Relaxed structures: CdGeNAs

One point defect at a time was put into CdGeNAs: Ge vacancy; N interstitial. The perfect cell has 36 atoms. Its lattice was held, and the atoms relaxed.

CdGeNAs (P3m1), relaxed in PBE (GPAW):
{"group": "P3m1", "cell": {"a": 3.802, "c": 6.421}, "sites": [["As", "1c", "2/3", "1/3", 0.3824], ["Cd", "1c", "2/3", "1/3", 0.9515], ["Ge", "1a", 0, 0, 0.5645], ["N", "1a", 0, 0, 0.8516]]}

A neutral Ge vacancy in CdGeNAs (P3m1), 36-atom cell, spin-polarized, relaxed in PBE (GPAW):
{"group": "R3m", "cell": {"a": 11.405, "c": 19.263}, "sites": [["As", "9b", 0.1919, 0.096, 0.8684], ["As", "9b", 0.2211, 0.1105, 0.2068], ["As", "9b", 0.2215, 0.4431, 0.2073], ["Cd", "9b", 0.2209, 0.1105, 0.6865], ["Cd", "9b", 0.2212, 0.4425, 0.6784], ["Cd", "9b", 0.2219, 0.4437, 0.0186], ["Ge", "3a", 0, 0, 0.1434], ["Ge", "3a", 0, 0, 0.4809], ["Ge", "18c", 0.0061, 0.3391, 0.4801], ["N", "3a", 0, 0, 0.0484], ["N", "3a", 0, 0, 0.3848], ["N", "3a", 0, 0, 0.6956], ["N", "18c", 0.0009, 0.3339, 0.7177]]}

A neutral N interstitial in CdGeNAs (P3m1), 36-atom cell, relaxed in PBE (GPAW):
37
Lattice="-5.7023 -3.2922 6.4209 0 6.5844 6.4209 -5.7023 3.2922 -6.4209" pbc="T T T"
Ge -5.69 3.282 -2.904
N -5.737 3.255 -1.053
Cd -7.589 4.384 -0.395
Cd -5.691 7.672 -0.395
Cd -9.499 1.095 -0.34
Cd -5.735 1.094 -0.346
Cd -1.914 0.328 -0.178
N -2.176 3.451 -0.177
Cd -4.364 4.714 -0.201
As -1.935 1.028 2.432
As -9.515 1.104 2.358
As -5.742 1.084 2.37
As -7.607 4.418 2.368
As -3.854 4.42 2.423
As -5.728 7.671 2.368
Ge -3.853 -0.011 3.537
Ge -9.489 3.287 3.517
Ge -5.732 3.276 3.517
Ge -1.906 3.295 3.502
Ge -3.802 6.618 3.517
Ge -7.641 0.022 3.628
Ge -7.614 6.591 3.553
N -3.773 -0.036 5.386
N -9.489 3.341 5.368
N -1.917 3.301 5.356
N -5.738 3.352 5.369
N -7.617 6.592 5.396
N -3.871 6.585 5.369
Cd -3.831 4.407 6.026
Cd -7.616 4.419 6.075
Cd -5.043 1.494 6.243
N -7.028 -0.332 6.795
As -7.611 4.431 8.79
As -3.8 4.389 8.795
As -5.659 1.162 8.853
Ge -5.719 3.342 9.958
N -5.657 3.285 11.807
